Relaxed structures: Mg2YAs2

The outermost plane of Mg on both faces of a (11-20) film of Mg2YAs2 was replaced by Al, Cd or In. The film has 25 atoms in its cell. They relaxed, at the in-plane lattice that an earlier step gave it.

A (11-20) film of Mg2YAs2, about 11 Å thick (on the ordered crystal's own axes), relaxed in PBEsol:
25
Lattice="6.8326 0 0 0 7.4375 0 0 0 21.5924" pbc="T T F"
Mg 4.369 1.184 6.425
As 1.649 1.354 6.397
As 5.183 6.083 6.397
Mg 2.463 6.254 6.425
Y 0 3.719 6.752
Y 0 0 8.544
Mg 2.474 2.435 8.604
Mg 4.358 5.002 8.604
As 5.18 2.47 8.653
As 1.652 4.968 8.653
As 1.635 1.228 10.796
Mg 4.376 1.244 10.796
Y 0 3.719 10.796
Mg 2.456 6.193 10.796
As 5.198 6.209 10.796
As 5.18 2.47 12.939
As 1.652 4.968 12.939
Y 0 0 13.048
Mg 2.474 2.435 12.989
Mg 4.358 5.002 12.989
Y 0 3.719 14.841
Mg 4.369 1.184 15.168
As 1.649 1.354 15.195
As 5.183 6.083 15.195
Mg 2.463 6.254 15.168

A (11-20) film of Mg2YAs2, about 11 Å thick (on the ordered crystal's own axes), relaxed in r2SCAN:
25
Lattice="6.8326 0 0 0 7.4375 0 0 0 21.5924" pbc="T T F"
Mg 4.376 1.213 6.334
Mg 2.457 6.224 6.334
As 1.681 1.343 6.387
As 5.152 6.094 6.387
Y 0 3.719 6.669
Y 0 0 8.469
Mg 2.496 2.428 8.582
As 5.176 2.478 8.634
As 1.657 4.96 8.634
Mg 4.337 5.009 8.582
As 1.665 1.23 10.796
Mg 4.387 1.255 10.796
Y 0 3.719 10.796
Mg 2.446 6.183 10.796
As 5.168 6.208 10.796
Mg 2.496 2.428 13.01
As 5.176 2.478 12.958
As 1.657 4.96 12.958
Mg 4.337 5.009 13.01
Y 0 0 13.124
Y 0 3.719 14.924
As 1.681 1.343 15.206
As 5.152 6.094 15.206
Mg 4.376 1.213 15.258
Mg 2.457 6.224 15.258

A (11-20) film of Mg2YAs2, about 11 Å thick (on the ordered crystal's own axes), with Al for the outermost Mg, relaxed in PBEsol:
25
Lattice="6.8326 0 0 0 7.4375 0 0 0 21.7977" pbc="T T F"
Al 4.497 1.394 6.279
Al 2.335 6.044 6.279
As 1.759 1.237 6.513
As 5.074 6.2 6.513
Y 0 3.719 6.661
Y 0 0 8.569
Mg 2.524 2.409 8.665
Mg 4.309 5.029 8.665
As 5.223 2.49 8.759
As 1.61 4.948 8.759
As 1.643 1.237 10.899
Mg 4.394 1.25 10.899
Y 0 3.719 10.899
Mg 2.439 6.188 10.899
As 5.19 6.201 10.899
As 5.223 2.49 13.039
As 1.61 4.948 13.039
Mg 2.524 2.409 13.132
Mg 4.309 5.029 13.132
Y 0 0 13.229
Y 0 3.719 15.137
As 1.759 1.237 15.285
As 5.074 6.2 15.285
Al 4.497 1.394 15.519
Al 2.335 6.044 15.519

A (11-20) film of Mg2YAs2, about 11 Å thick (on the ordered crystal's own axes), with Al for the outermost Mg, relaxed in r2SCAN:
25
Lattice="6.8326 0 0 0 7.4375 0 0 0 21.7977" pbc="T T F"
Al 4.482 1.414 6.228
Al 2.351 6.023 6.228
As 1.801 1.226 6.5
As 5.032 6.211 6.5
Y 0 3.719 6.581
Y 0 0 8.524
Mg 2.538 2.404 8.655
Mg 4.295 5.034 8.655
As 5.209 2.502 8.75
As 1.623 4.936 8.75
As 1.669 1.234 10.899
Mg 4.394 1.254 10.899
Y 0 3.719 10.899
Mg 2.439 6.184 10.899
As 5.163 6.203 10.899
As 5.209 2.502 13.048
As 1.623 4.936 13.048
Mg 2.538 2.404 13.142
Mg 4.295 5.034 13.142
Y 0 0 13.273
Y 0 3.719 15.216
As 1.801 1.226 15.298
As 5.032 6.211 15.298
Al 4.482 1.414 15.569
Al 2.351 6.023 15.569

A (11-20) film of Mg2YAs2, about 11 Å thick (on the ordered crystal's own axes), with Cd for the outermost Mg, relaxed in PBEsol:
25
Lattice="6.8326 0 0 0 7.4375 0 0 0 21.7977" pbc="T T F"
Cd 4.468 1.278 6.294
Cd 2.365 6.16 6.294
As 1.661 1.427 6.436
As 5.172 6.01 6.436
Y 0 3.719 6.783
Y 0 0 8.38
Mg 2.532 2.403 8.666
Mg 4.3 5.035 8.666
As 5.226 2.494 8.811
As 1.607 4.943 8.811
As 1.62 1.236 10.899
Mg 4.383 1.219 10.899
Y 0 3.719 10.899
Mg 2.45 6.218 10.899
As 5.213 6.201 10.899
As 5.226 2.494 12.987
As 1.607 4.943 12.987
Mg 2.532 2.403 13.132
Mg 4.3 5.035 13.132
Y 0 0 13.417
Y 0 3.719 15.015
As 1.661 1.427 15.362
As 5.172 6.01 15.362
Cd 4.468 1.278 15.503
Cd 2.365 6.16 15.503

A (11-20) film of Mg2YAs2, about 11 Å thick (on the ordered crystal's own axes), with Cd for the outermost Mg, relaxed in r2SCAN:
25
Lattice="6.8326 0 0 0 7.4375 0 0 0 21.7977" pbc="T T F"
Cd 4.484 1.322 6.153
Cd 2.349 6.115 6.153
As 1.675 1.419 6.423
As 5.158 6.019 6.423
Y 0 3.719 6.705
Y 0 0 8.33
Mg 2.55 2.398 8.644
Mg 4.283 5.04 8.644
As 5.217 2.502 8.794
As 1.616 4.935 8.794
As 1.659 1.242 10.899
Mg 4.39 1.227 10.899
Y 0 3.719 10.899
Mg 2.442 6.211 10.899
As 5.173 6.195 10.899
As 5.217 2.502 13.004
As 1.616 4.935 13.004
Mg 2.55 2.398 13.154
Mg 4.283 5.04 13.154
Y 0 0 13.468
Y 0 3.719 15.093
As 1.675 1.419 15.375
As 5.158 6.019 15.375
Cd 4.484 1.322 15.645
Cd 2.349 6.115 15.645

A (11-20) film of Mg2YAs2, about 11 Å thick (on the ordered crystal's own axes), with In for the outermost Mg, relaxed in PBEsol:
25
Lattice="6.8326 0 0 0 7.4375 0 0 0 21.7977" pbc="T T F"
In 4.503 1.457 5.998
In 2.33 5.98 5.998
As 1.598 1.306 6.509
As 5.234 6.131 6.509
Y 0 3.719 6.739
Y 0 0 8.58
Mg 2.528 2.397 8.646
Mg 4.304 5.04 8.646
As 5.218 2.501 8.778
As 1.615 4.937 8.778
As 1.646 1.237 10.899
Mg 4.377 1.246 10.899
Y 0 3.719 10.899
Mg 2.456 6.192 10.899
As 5.186 6.201 10.899
As 5.218 2.501 13.02
As 1.615 4.937 13.02
Y 0 0 13.218
Mg 2.528 2.397 13.151
Mg 4.304 5.04 13.151
Y 0 3.719 15.059
As 1.598 1.306 15.289
As 5.234 6.131 15.289
In 4.503 1.457 15.8
In 2.33 5.98 15.8

A (11-20) film of Mg2YAs2, about 11 Å thick (on the ordered crystal's own axes), with In for the outermost Mg, relaxed in r2SCAN:
25
Lattice="6.8326 0 0 0 7.4375 0 0 0 21.7977" pbc="T T F"
In 4.486 1.473 5.907
In 2.347 5.965 5.907
As 1.64 1.302 6.496
As 5.193 6.136 6.496
Y 0 3.719 6.667
Y 0 0 8.533
Mg 2.544 2.394 8.637
Mg 4.288 5.044 8.637
As 5.205 2.509 8.762
As 1.627 4.929 8.762
As 1.675 1.237 10.899
Mg 4.382 1.253 10.899
Y 0 3.719 10.899
Mg 2.451 6.184 10.899
As 5.158 6.201 10.899
As 5.205 2.509 13.036
As 1.627 4.929 13.036
Mg 2.544 2.394 13.161
Mg 4.288 5.044 13.161
Y 0 0 13.265
Y 0 3.719 15.13
As 1.64 1.302 15.302
As 5.193 6.136 15.302
In 4.486 1.473 15.891
In 2.347 5.965 15.891
